Relaxed structures: SnSi5CGe5

In SnSi5CGe5, every Sn atom was replaced by Ta or Pb. Each began in the structure of SnSi5CGe5, and the atoms and the lattice relaxed within its symmetry.

SnSi5CGe5 (P3m1), unstable to distortion according to a learned potential, relaxed in PBEsol (VASP):
{"group": "P3m1", "cell": {"a": 3.85, "c": 19.084}, "sites": [["C", "1b", "1/3", "2/3", 0.5482], ["Ge", "1a", 0, 0, 0.3971], ["Ge", "1a", 0, 0, 0.8604], ["Ge", "1b", "1/3", "2/3", 0.029], ["Ge", "1c", "2/3", "1/3", 0.2297], ["Ge", "1c", "2/3", "1/3", 0.6919], ["Si", "1a", 0, 0, 0.5226], ["Si", "1a", 0, 0, 0.9859], ["Si", "1b", "1/3", "2/3", 0.6477], ["Si", "1c", "2/3", "1/3", 0.354], ["Si", "1c", "2/3", "1/3", 0.817], ["Sn", "1b", "1/3", "2/3", 0.1665]]}

SnSi5CGe5 (P3m1), unstable to distortion according to a learned potential, relaxed in MS0 (VASP):
{"group": "P3m1", "cell": {"a": 3.846, "c": 19.085}, "sites": [["C", "1b", "1/3", "2/3", 0.5489], ["Ge", "1a", 0, 0, 0.397], ["Ge", "1a", 0, 0, 0.8603], ["Ge", "1b", "1/3", "2/3", 0.0279], ["Ge", "1c", "2/3", "1/3", 0.2299], ["Ge", "1c", "2/3", "1/3", 0.6925], ["Si", "1a", 0, 0, 0.5219], ["Si", "1a", 0, 0, 0.9855], ["Si", "1b", "1/3", "2/3", 0.6482], ["Si", "1c", "2/3", "1/3", 0.3541], ["Si", "1c", "2/3", "1/3", 0.8172], ["Sn", "1b", "1/3", "2/3", 0.1665]]}

TaSi5CGe5 (P3m1), unstable to distortion according to a learned potential, relaxed in PBEsol (VASP):
{"group": "P3m1", "cell": {"a": 3.723, "c": 19.578}, "sites": [["C", "1b", "1/3", "2/3", 0.5478], ["Ge", "1a", 0, 0, 0.3993], ["Ge", "1a", 0, 0, 0.8606], ["Ge", "1b", "1/3", "2/3", 0.0339], ["Ge", "1c", "2/3", "1/3", 0.2326], ["Ge", "1c", "2/3", "1/3", 0.6927], ["Si", "1a", 0, 0, 0.5213], ["Si", "1a", 0, 0, 0.9825], ["Si", "1b", "1/3", "2/3", 0.6449], ["Si", "1c", "2/3", "1/3", 0.3549], ["Si", "1c", "2/3", "1/3", 0.8139], ["Ta", "1b", "1/3", "2/3", 0.1657]]}

TaSi5CGe5 (P3m1), unstable to distortion according to a learned potential, relaxed in MS0 (VASP):
{"group": "P3m1", "cell": {"a": 3.75, "c": 19.393}, "sites": [["C", "1b", "1/3", "2/3", 0.5498], ["Ge", "1a", 0, 0, 0.3974], ["Ge", "1a", 0, 0, 0.8604], ["Ge", "1b", "1/3", "2/3", 0.0317], ["Ge", "1c", "2/3", "1/3", 0.2302], ["Ge", "1c", "2/3", "1/3", 0.6933], ["Si", "1a", 0, 0, 0.5208], ["Si", "1a", 0, 0, 0.9835], ["Si", "1b", "1/3", "2/3", 0.6479], ["Si", "1c", "2/3", "1/3", 0.354], ["Si", "1c", "2/3", "1/3", 0.8158], ["Ta", "1b", "1/3", "2/3", 0.1653]]}

PbSi5CGe5 (P3m1), unstable to distortion according to a learned potential, relaxed in PBEsol (VASP):
{"group": "P3m1", "cell": {"a": 3.85, "c": 19.341}, "sites": [["C", "1b", "1/3", "2/3", 0.5496], ["Ge", "1a", 0, 0, 0.4015], ["Ge", "1a", 0, 0, 0.8572], ["Ge", "1b", "1/3", "2/3", 0.0233], ["Ge", "1c", "2/3", "1/3", 0.2358], ["Ge", "1c", "2/3", "1/3", 0.691], ["Pb", "1b", "1/3", "2/3", 0.1639], ["Si", "1a", 0, 0, 0.5256], ["Si", "1a", 0, 0, 0.9812], ["Si", "1b", "1/3", "2/3", 0.6478], ["Si", "1c", "2/3", "1/3", 0.3587], ["Si", "1c", "2/3", "1/3", 0.8145]]}

PbSi5CGe5 (P3m1), unstable to distortion according to a learned potential, relaxed in MS0 (VASP):
{"group": "P3m1", "cell": {"a": 3.858, "c": 19.211}, "sites": [["C", "1b", "1/3", "2/3", 0.5499], ["Ge", "1a", 0, 0, 0.3977], ["Ge", "1a", 0, 0, 0.8601], ["Ge", "1b", "1/3", "2/3", 0.0258], ["Ge", "1c", "2/3", "1/3", 0.2312], ["Ge", "1c", "2/3", "1/3", 0.6929], ["Pb", "1b", "1/3", "2/3", 0.1646], ["Si", "1a", 0, 0, 0.5226], ["Si", "1a", 0, 0, 0.9843], ["Si", "1b", "1/3", "2/3", 0.6487], ["Si", "1c", "2/3", "1/3", 0.3549], ["Si", "1c", "2/3", "1/3", 0.8172]]}
